Computed properties of HfFeIrAl (F-43m)

HfFeIrAl was derived from HfFeIrGa (F-43m) by replacing Ga by Al.

How was it computed?
Structure relaxed by HSE06 in the program VASP. Also run on that structure: RPA@r2SCAN (VASP). Relaxed separately: r2SCAN (VASP).

Computing times, on virtual CPUs of a shared Intel Xeon server
Method | k-points | One run
HSE06 (VASP) | 4×4×4 | not given
r2SCAN (VASP) | 10×10×10 | not given
LAK (VASP) | 10×10×10 | not given
v2-sregTM (VASP) | 10×10×10 | not given
RPA@r2SCAN (VASP) | n/a | not given
PBEsol+DMFT (w2dynamics) | 18×18×18 | 5.6 min on 8 CPUs
One run is the wall time to compute the 4-atom cell from scratch, at fixed geometry with those k-points, plus any analysis of its bands, orbitals and charges, which differs between methods. Semilocal runs correct the energies, forces and stresses of HSE06 (VASP) for a coarse k-mesh, and a single run's time leaves them out. The RPA's time for a cell covers about twenty starts of its program, on the primitive cell and several k-meshes, which count as one run. DMFT's k-points and times are for primitive cells, which can have fewer atoms, and one run covers its bands and all the iterations of its loop.

The properties listed below are for a state with no moment on Fe. Spin-orbit coupling is left out of the properties listed below, though the crystal holds Ir. The RPA's numerical error is about 5 meV per atom in a crystal with a clear gap and 15 in one without, or at times three times that, so it doesn't resolve smaller differences. Its formation energies count from magnetic elements whose own energies can be 0.1 to 0.2 eV per atom off. The HSE06 k-mesh is coarse, which can put its gap about 0.05 eV off.

Where are the atoms?
data_HfFeIrAl
_symmetry_space_group_name_H-M 'F-43m'
_symmetry_Int_Tables_number 216
_cell_length_a 6.134
_cell_length_b 6.134
_cell_length_c 6.134
_cell_angle_alpha 90
_cell_angle_beta 90
_cell_angle_gamma 90
loop_
_atom_site_label
_atom_site_fract_x
_atom_site_fract_y
_atom_site_fract_z
Fe1 0.25 0.25 0.25
Al1 0 0 0.5
Hf1 0 0 0
Ir1 0.25 0.25 0.75

What is known of its stability?
At 0 K, the machine-learned potential PET-OMat-S finds no imaginary vibration in a supercell of 32 atoms.

What does the calculation predict?
Band gap (eV): HSE06 gives 1.52, r2SCAN gives 0.50
Formation energy (eV/atom): HSE06 gives −0.746, r2SCAN gives −0.757, RPA@r2SCAN gives −0.761
Volume per atom (Å³): HSE06 gives 14.42, r2SCAN gives 14.46
Harmonic-mean hole mass (m_e): r2SCAN gives 0.26

WC in the program GPAW disagrees on the band gap, giving 0.11 eV. PBEsol in the program VASP disagrees on the band gap, giving 0.11 eV. Dynamical mean-field theory (PBEsol+DMFT in w2dynamics; U = 6.6 eV and J = 0.82 eV on Fe d) describes the paramagnet at 600 K. Such results depend on U and J. The paramagnet is a semimetal, or has a gap too narrow to survive at this temperature. It has no large unscreened d moment.